Magnetic moments of SrMn3Ni4O12 (Im-3)

The starting structure is that of SrFe4Cu3O12 (R-3), with Cu replaced by Mn, and Fe replaced by Ni.

VASP relaxed the atoms and the lattice in PBE+U, with PBE PAW potentials (O, Mn_pv, Ni_pv, Sr_sv), a 520 eV cutoff, Gaussian smearing of 0.05 eV, U = 3.9 eV on Mn d, U = 6.2 eV on Ni d and 4×4×4 k-points along the computed cell's own vectors. r2SCAN was run once at that geometry, with no U, from the same starting spins. The spins are collinear and spin–orbit coupling is left out, so no moment has an orbital part. An atom's moment is the part within a sphere round it, so the atoms' moments needn't add up to the cell's. In a test, such moments on V to Ni lay typically 0.2 to 0.4 μB from measured ordered moments. In a test, a search of spin orders like the one below ended with antiparallel spins for three in four known antiferromagnets, and with parallel ones for seven in eight ferromagnets.

Computing times, on virtual CPUs of a shared Intel Xeon server
Method | k-points | Work | Runs | Total CPU time
PBE+U (VASP) | 4×4×4 | 1 cell of 20 atoms, relaxed | 10 | 8.3 h
r2SCAN (VASP) | 4×4×4 | 1 cell of 20 atoms, fixed geometry | 1 | 19 min
A total includes any relaxation, mostly from another method's geometry, and further runs for band edges, spin states, other properties or references, whose cells and meshes can differ.

In a metal, r2SCAN tends to overstate moments. The PBE+U formation energy is against the pure elements, each relaxed by the same method but with no U on Mn or Ni. It includes the fitted corrections of Wang et al. (2021) that the Materials Project uses: −0.687 eV for each O, −1.668 eV for each Mn and −2.541 eV for each Ni. In a test on known compounds, such values lay typically 0.05 eV per atom from measured enthalpies, and over 0.18 in one case of ten. It doesn't show whether the crystal is stable against other compounds.

The crystal is cubic (Im-3). Its 20-atom cell in JSON:
{"lattice_angstrom": [[5.2418, 3.0263, 2.1399], [-5.2418, 3.0263, 2.1399], [0.0, -6.0527, 2.1399]], "species": ["O", "O", "O", "O", "O", "O", "O", "O", "O", "O", "O", "O", "Mn", "Mn", "Mn", "Ni", "Ni", "Ni", "Ni", "Sr"], "fractional": [[0.687, 0.1824, 0.8693], [0.313, 0.8176, 0.1307], [0.313, 0.1824, 0.4954], [0.687, 0.8176, 0.5046], [0.8693, 0.687, 0.1824], [0.1307, 0.313, 0.8176], [0.4954, 0.313, 0.1824], [0.5046, 0.687, 0.8176], [0.1824, 0.8693, 0.687], [0.8176, 0.1307, 0.313], [0.1824, 0.4954, 0.313], [0.8176, 0.5046, 0.687], [0.5, 0.5, 0.0], [0.0, 0.5, 0.5], [0.5, 0.0, 0.5], [0.0, 0.5, 0.0], [0.5, 0.0, 0.0], [0.0, 0.0, 0.5], [0.5, 0.5, 0.5], [0.0, 0.0, 0.0]]}

Spin moments in μB, in the same order of atoms:
PBE+U: −0.20 −0.20 −0.20 −0.20 −0.20 −0.20 −0.20 −0.20 −0.20 −0.20 −0.20 −0.20 3.90 3.90 3.90 1.40 1.40 1.40 1.40 0.01
r2SCAN: −0.05 −0.05 −0.05 −0.05 −0.05 −0.05 −0.05 −0.05 −0.05 −0.05 −0.05 −0.05 3.76 3.76 3.76 0.97 0.97 0.97 0.97 0.01

Net spin moment of the 20-atom cell: PBE+U gives 15.00 μB, r2SCAN gives 15.00 μB
Formation energy: PBE+U gives −1.566 eV/atom
Volume: PBE+U gives 10.18 Å³ per atom

In PBE+U the state given has parallel spins, and no gap or one of under 0.1 eV. Its spins started with sizes of 5 μB on Mn and 3 μB on Ni. The crystal was first relaxed from a start with parallel spins, and two other patterns of signs were then tried at that geometry. The first state is the one given. The nearest other had antiparallel spins that don't cancel, with a net moment of 9.00 μB for this cell, and lay 98 meV per atom of Mn or Ni above it. An order that wasn't tried may lie lower. The relaxation kept the symmetry of the atoms and their starting spins. Any distortions of under 0.02 Å were then averaged out. The crystal started in the space group R-3 and ended in Im-3.